Relaxed structures: C3H3IN2O3

Hydrostatic pressure was applied to C3H3IN2O3. The atoms and the lattice relaxed at each pressure.

C3H3IN2O3 (P21/m), relaxed in r2SCAN+D3(BJ):
{"group": "P2_1/m", "cell": {"a": 6.956, "b": 6.494, "c": 7.194, "beta": 107.29}, "sites": [["C", "2e", 0.0553, 0.25, 0.1999], ["C", "2e", 0.2532, 0.75, 0.0412], ["C", "2e", 0.3889, 0.75, 0.2329], ["H", "2e", 0.2124, 0.25, 0.2046], ["H", "4f", 0.019, 0.1122, 0.2691], ["I", "2e", 0.3328, 0.75, 0.4974], ["N", "2e", 0.3469, 0.75, 0.9081], ["N", "2e", 0.4266, 0.25, 0.7849], ["O", "2e", 0.0565, 0.75, 0.0048], ["O", "2e", 0.2568, 0.25, 0.6752], ["O", "2e", 0.4501, 0.25, 0.995]]}

C3H3IN2O3 (P21/m), relaxed in HSE06+D3(BJ):
{"group": "P2_1/m", "cell": {"a": 6.96, "b": 6.657, "c": 7.197, "beta": 107.86}, "sites": [["C", "2e", 0.0519, 0.25, 0.2021], ["C", "2e", 0.2569, 0.75, 0.0413], ["C", "2e", 0.392, 0.75, 0.2347], ["H", "2e", 0.2093, 0.25, 0.2079], ["H", "4f", 0.0172, 0.1158, 0.2723], ["I", "2e", 0.3379, 0.75, 0.4979], ["N", "2e", 0.3536, 0.75, 0.9126], ["N", "2e", 0.4246, 0.25, 0.7836], ["O", "2e", 0.0607, 0.75, 0.0013], ["O", "2e", 0.2553, 0.25, 0.671], ["O", "2e", 0.445, 0.25, 0.9848]]}

C3H3IN2O3 (P21/m), at 1.5 GPa, relaxed in r2SCAN+D3(BJ):
{"group": "P2_1/m", "cell": {"a": 6.625, "b": 6.137, "c": 7.133, "beta": 106.35}, "sites": [["C", "2e", 0.0647, 0.25, 0.204], ["C", "2e", 0.2479, 0.75, 0.0415], ["C", "2e", 0.3868, 0.75, 0.2336], ["H", "2e", 0.2309, 0.25, 0.215], ["H", "4f", 0.0216, 0.1043, 0.271], ["I", "2e", 0.3248, 0.75, 0.4991], ["N", "2e", 0.3486, 0.75, 0.9079], ["N", "2e", 0.4194, 0.25, 0.785], ["O", "2e", 0.0421, 0.75, 0.0029], ["O", "2e", 0.2427, 0.25, 0.6756], ["O", "2e", 0.4404, 0.25, 0.9953]]}

C3H3IN2O3 (P21/m), at 1.5 GPa, relaxed in rVV10:
{"group": "P2_1/m", "cell": {"a": 6.653, "b": 6.12, "c": 7.143, "beta": 106.41}, "sites": [["C", "2e", 0.0672, 0.25, 0.2049], ["C", "2e", 0.251, 0.75, 0.0393], ["C", "2e", 0.3918, 0.75, 0.2321], ["H", "2e", 0.233, 0.25, 0.2123], ["H", "4f", 0.0258, 0.1027, 0.2731], ["I", "2e", 0.3273, 0.75, 0.5009], ["N", "2e", 0.3487, 0.75, 0.9025], ["N", "2e", 0.4136, 0.25, 0.7836], ["O", "2e", 0.0439, 0.75, 0.0035], ["O", "2e", 0.2352, 0.25, 0.6744], ["O", "2e", 0.4382, 0.25, 0.0057]]}

C3H3IN2O3 (P21/m), at 1.5 GPa, relaxed in HSE06+D3(BJ):
{"group": "P2_1/m", "cell": {"a": 6.612, "b": 6.236, "c": 7.126, "beta": 106.86}, "sites": [["C", "2e", 0.061, 0.25, 0.2074], ["C", "2e", 0.2522, 0.75, 0.0407], ["C", "2e", 0.3903, 0.75, 0.2347], ["H", "2e", 0.228, 0.25, 0.2197], ["H", "4f", 0.0194, 0.1068, 0.2754], ["I", "2e", 0.3285, 0.75, 0.4986], ["N", "2e", 0.3565, 0.75, 0.9116], ["N", "2e", 0.4165, 0.25, 0.7839], ["O", "2e", 0.0465, 0.75, 0.9983], ["O", "2e", 0.2402, 0.25, 0.6713], ["O", "2e", 0.4339, 0.25, 0.9857]]}

C3H3IN2O3 (P21/m), at 3 GPa, relaxed in r2SCAN+D3(BJ):
{"group": "P2_1/m", "cell": {"a": 6.463, "b": 5.944, "c": 7.08, "beta": 106.02}, "sites": [["C", "2e", 0.0688, 0.25, 0.2058], ["C", "2e", 0.2457, 0.75, 0.043], ["C", "2e", 0.3871, 0.75, 0.2358], ["H", "2e", 0.2397, 0.25, 0.2206], ["H", "4f", 0.022, 0.0997, 0.2716], ["I", "2e", 0.3229, 0.75, 0.5029], ["N", "2e", 0.3495, 0.75, 0.9086], ["N", "2e", 0.4145, 0.25, 0.7838], ["O", "2e", 0.035, 0.75, 0.003], ["O", "2e", 0.2337, 0.25, 0.6744], ["O", "2e", 0.435, 0.25, 0.9947]]}

C3H3IN2O3 (P21/m), at 3 GPa, relaxed in rVV10:
{"group": "P2_1/m", "cell": {"a": 6.5, "b": 5.961, "c": 7.094, "beta": 106.26}, "sites": [["C", "2e", 0.07, 0.25, 0.2072], ["C", "2e", 0.2492, 0.75, 0.042], ["C", "2e", 0.3918, 0.75, 0.2359], ["H", "2e", 0.2406, 0.25, 0.2198], ["H", "4f", 0.0245, 0.0988, 0.2738], ["I", "2e", 0.3239, 0.75, 0.5052], ["N", "2e", 0.3505, 0.75, 0.9051], ["N", "2e", 0.4088, 0.25, 0.7799], ["O", "2e", 0.0373, 0.75, 0.0036], ["O", "2e", 0.2267, 0.25, 0.6696], ["O", "2e", 0.4321, 0.25, 0.0019]]}

C3H3IN2O3 (P21/m), at 3 GPa, relaxed in HSE06+D3(BJ):
{"group": "P2_1/m", "cell": {"a": 6.438, "b": 6.011, "c": 7.073, "beta": 106.33}, "sites": [["C", "2e", 0.0649, 0.25, 0.2094], ["C", "2e", 0.2499, 0.75, 0.0413], ["C", "2e", 0.3901, 0.75, 0.2357], ["H", "2e", 0.2367, 0.25, 0.2253], ["H", "4f", 0.0193, 0.1015, 0.2762], ["I", "2e", 0.3259, 0.75, 0.5011], ["N", "2e", 0.3578, 0.75, 0.9112], ["N", "2e", 0.4117, 0.25, 0.7841], ["O", "2e", 0.0393, 0.75, 0.9979], ["O", "2e", 0.2315, 0.25, 0.6718], ["O", "2e", 0.4282, 0.25, 0.9866]]}

C3H3IN2O3 (P21/m), at 4.5 GPa, relaxed in r2SCAN+D3(BJ):
{"group": "P2_1/m", "cell": {"a": 6.352, "b": 5.809, "c": 7.036, "beta": 105.7}, "sites": [["C", "2e", 0.0714, 0.25, 0.2081], ["C", "2e", 0.2434, 0.75, 0.0429], ["C", "2e", 0.3865, 0.75, 0.2361], ["H", "2e", 0.2455, 0.25, 0.2259], ["H", "4f", 0.0217, 0.0963, 0.273], ["I", "2e", 0.3214, 0.75, 0.5046], ["N", "2e", 0.3494, 0.75, 0.9076], ["N", "2e", 0.412, 0.25, 0.7846], ["O", "2e", 0.0295, 0.75, 0.002], ["O", "2e", 0.2284, 0.25, 0.6754], ["O", "2e", 0.4322, 0.25, 0.9959]]}

C3H3IN2O3 (P21/m), at 4.5 GPa, relaxed in rVV10:
{"group": "P2_1/m", "cell": {"a": 6.398, "b": 5.831, "c": 7.056, "beta": 105.97}, "sites": [["C", "2e", 0.072, 0.25, 0.2093], ["C", "2e", 0.2474, 0.75, 0.0419], ["C", "2e", 0.3915, 0.75, 0.2361], ["H", "2e", 0.2457, 0.25, 0.2248], ["H", "4f", 0.0238, 0.0956, 0.2751], ["I", "2e", 0.3228, 0.75, 0.5067], ["N", "2e", 0.3506, 0.75, 0.9043], ["N", "2e", 0.4063, 0.25, 0.7807], ["O", "2e", 0.0325, 0.75, 0.0027], ["O", "2e", 0.2215, 0.25, 0.6707], ["O", "2e", 0.4291, 0.25, 0.0027]]}

C3H3IN2O3 (P21/m), at 4.5 GPa, relaxed in HSE06+D3(BJ):
{"group": "P2_1/m", "cell": {"a": 6.319, "b": 5.859, "c": 7.027, "beta": 105.86}, "sites": [["C", "2e", 0.0699, 0.25, 0.2116], ["C", "2e", 0.245, 0.75, 0.0409], ["C", "2e", 0.3868, 0.75, 0.2355], ["H", "2e", 0.2452, 0.25, 0.2307], ["H", "4f", 0.021, 0.0978, 0.2774], ["I", "2e", 0.3217, 0.75, 0.5028], ["N", "2e", 0.3553, 0.75, 0.9098], ["N", "2e", 0.4117, 0.25, 0.7856], ["O", "2e", 0.031, 0.75, 0.997], ["O", "2e", 0.2287, 0.25, 0.6736], ["O", "2e", 0.4277, 0.25, 0.9887]]}
